Relaxed structures: BaGa4O7

In BaGa4O7, every Ga atom was replaced by Sc or In. Each began in the structure of BaGa4O7, and the atoms and the lattice relaxed within its symmetry.

BaGa4O7 (Pmn21), relaxed in r2SCAN (VASP):
{"group": "Pmn2_1", "cell": {"a": 13.138, "b": 5.242, "c": 4.983}, "sites": [["Ba", "2a", 0, 0.8217, 0.0173], ["Ga", "4b", 0.1169, 0.3211, 0.5203], ["Ga", "4b", 0.2489, 0.8118, 0.5313], ["O", "2a", 0, 0.1716, 0.6349], ["O", "4b", 0.1261, 0.2783, 0.154], ["O", "4b", 0.1276, 0.6604, 0.6054], ["O", "4b", 0.2325, 0.1502, 0.6587]]}

BaSc4O7 (Pmmn), relaxed in PBEsol (VASP):
{"group": "Pmmn", "origin": 2, "cell": {"a": 3.907, "b": 14.569, "c": 6.307}, "sites": [["Ba", "2a", 0.25, 0.25, 0.1309], ["O", "2b", 0.25, 0.75, 0.2166], ["O", "4e", 0.25, 0.0891, 0.6136], ["O", "4e", 0.25, 0.5244, 0.1373], ["O", "4e", 0.25, 0.6451, 0.6997], ["Sc", "4e", 0.25, 0.5189, 0.8104], ["Sc", "4e", 0.25, 0.6323, 0.3744]]}

BaIn4O7 (Pmmn), relaxed in PBEsol (VASP):
{"group": "Pmmn", "origin": 2, "cell": {"a": 3.836, "b": 15.182, "c": 6.514}, "sites": [["Ba", "2a", 0.25, 0.25, 0.1056], ["In", "4e", 0.25, 0.5227, 0.7992], ["In", "4e", 0.25, 0.6352, 0.3912], ["O", "2b", 0.25, 0.75, 0.2186], ["O", "4e", 0.25, 0.0773, 0.5741], ["O", "4e", 0.25, 0.5374, 0.1308], ["O", "4e", 0.25, 0.6535, 0.7186]]}

BaSc4O7 (Pmn21), held on the lattice of BaGa4O7, relaxed in r2SCAN (VASP):
{"group": "Pmn2_1", "cell": {"a": 13.132, "b": 5.244, "c": 4.982}, "sites": [["Ba", "2a", 0, 0.7908, 0.0467], ["O", "2a", 0, 0.1137, 0.6446], ["O", "4b", 0.1174, 0.6672, 0.6277], ["O", "4b", 0.1181, 0.3155, 0.138], ["O", "4b", 0.2483, 0.8301, 0.1228], ["Sc", "4b", 0.1137, 0.3114, 0.5326], ["Sc", "4b", 0.2487, 0.8002, 0.5289]]}

BaSc4O7 (Pmn21), held on the lattice of BaGa4O7, relaxed in PBEsol (VASP):
{"group": "Pmn2_1", "cell": {"a": 13.117, "b": 5.23, "c": 4.972}, "sites": [["Ba", "2a", 0, 0.7874, 0.0392], ["O", "2a", 0, 0.1149, 0.6472], ["O", "4b", 0.1178, 0.6661, 0.6298], ["O", "4b", 0.1184, 0.3168, 0.1384], ["O", "4b", 0.2488, 0.8313, 0.1239], ["Sc", "4b", 0.1139, 0.3106, 0.5318], ["Sc", "4b", 0.2488, 0.8, 0.5286]]}
